Relaxed structures: MgH2

Hydrostatic pressure was applied to MgH2. The atoms and the lattice relaxed at each pressure.

MgH2 (P42/mnm), relaxed in PW91 (VASP):
{"group": "P4_2/mnm", "cell": {"a": 4.499, "c": 3.005}, "sites": [["H", "4f", 0.1956, 0.8044, 0.5], ["Mg", "2a", 0, 0, 0]]}

MgH2 (P42/mnm), relaxed in LAK (VASP):
{"group": "P4_2/mnm", "cell": {"a": 4.496, "c": 2.982}, "sites": [["H", "4f", 0.1955, 0.8045, 0.5], ["Mg", "2a", 0, 0, 0]]}

MgH2 (P42/mnm), relaxed in rev-vdW-DF2 (CP2K):
{"group": "P4_2/mnm", "cell": {"a": 4.515, "c": 3.066}, "sites": [["H", "4f", 0.1955, 0.8045, 0.5], ["Mg", "2a", 0, 0, 0]]}

MgH2 (P42/mnm), at 2.5 GPa, relaxed in PBEsol (Quantum ESPRESSO):
{"group": "P4_2/mnm", "cell": {"a": 4.39, "c": 2.981}, "sites": [["H", "4f", 0.1955, 0.8045, 0.5], ["Mg", "2a", 0, 0, 0]]}

MgH2 (P42/mnm), at 2.5 GPa, relaxed in PW91 (VASP):
{"group": "P4_2/mnm", "cell": {"a": 4.416, "c": 2.978}, "sites": [["H", "4f", 0.1957, 0.8043, 0.5], ["Mg", "2a", 0, 0, 0]]}

MgH2 (P42/mnm), at 2.5 GPa, relaxed in LAK (VASP):
{"group": "P4_2/mnm", "cell": {"a": 4.419, "c": 2.955}, "sites": [["H", "4f", 0.1958, 0.8042, 0.5], ["Mg", "2a", 0, 0, 0]]}

MgH2 (P42/mnm), at 2.5 GPa, relaxed in rev-vdW-DF2 (CP2K):
{"group": "P4_2/mnm", "cell": {"a": 4.427, "c": 3.036}, "sites": [["H", "4f", 0.1955, 0.8045, 0.5], ["Mg", "2a", 0, 0, 0]]}

MgH2 (P42/mnm), at 5 GPa, relaxed in PBEsol (Quantum ESPRESSO):
{"group": "P4_2/mnm", "cell": {"a": 4.32, "c": 2.959}, "sites": [["H", "4f", 0.1952, 0.8048, 0.5], ["Mg", "2a", 0, 0, 0]]}

MgH2 (P42/mnm), at 5 GPa, relaxed in PW91 (VASP):
{"group": "P4_2/mnm", "cell": {"a": 4.346, "c": 2.955}, "sites": [["H", "4f", 0.1956, 0.8044, 0.5], ["Mg", "2a", 0, 0, 0]]}

MgH2 (P42/mnm), at 5 GPa, relaxed in LAK (VASP):
{"group": "P4_2/mnm", "cell": {"a": 4.351, "c": 2.933}, "sites": [["H", "4f", 0.1956, 0.8044, 0.5], ["Mg", "2a", 0, 0, 0]]}

MgH2 (P42/mnm), at 5 GPa, relaxed in rev-vdW-DF2 (CP2K):
{"group": "P4_2/mnm", "cell": {"a": 4.353, "c": 3.009}, "sites": [["H", "4f", 0.1953, 0.8047, 0.5], ["Mg", "2a", 0, 0, 0]]}

MgH2 (P42/mnm), at 7.5 GPa, relaxed in PBEsol (Quantum ESPRESSO):
{"group": "P4_2/mnm", "cell": {"a": 4.258, "c": 2.94}, "sites": [["H", "4f", 0.1949, 0.8051, 0.5], ["Mg", "2a", 0, 0, 0]]}

MgH2 (P42/mnm), at 7.5 GPa, relaxed in PW91 (VASP):
{"group": "P4_2/mnm", "cell": {"a": 4.285, "c": 2.935}, "sites": [["H", "4f", 0.1954, 0.8046, 0.5], ["Mg", "2a", 0, 0, 0]]}

MgH2 (P42/mnm), at 7.5 GPa, relaxed in LAK (VASP):
{"group": "P4_2/mnm", "cell": {"a": 4.293, "c": 2.912}, "sites": [["H", "4f", 0.1956, 0.8044, 0.5], ["Mg", "2a", 0, 0, 0]]}

MgH2 (P42/mnm), at 7.5 GPa, relaxed in rev-vdW-DF2 (CP2K):
{"group": "P4_2/mnm", "cell": {"a": 4.29, "c": 2.987}, "sites": [["H", "4f", 0.1951, 0.8049, 0.5], ["Mg", "2a", 0, 0, 0]]}
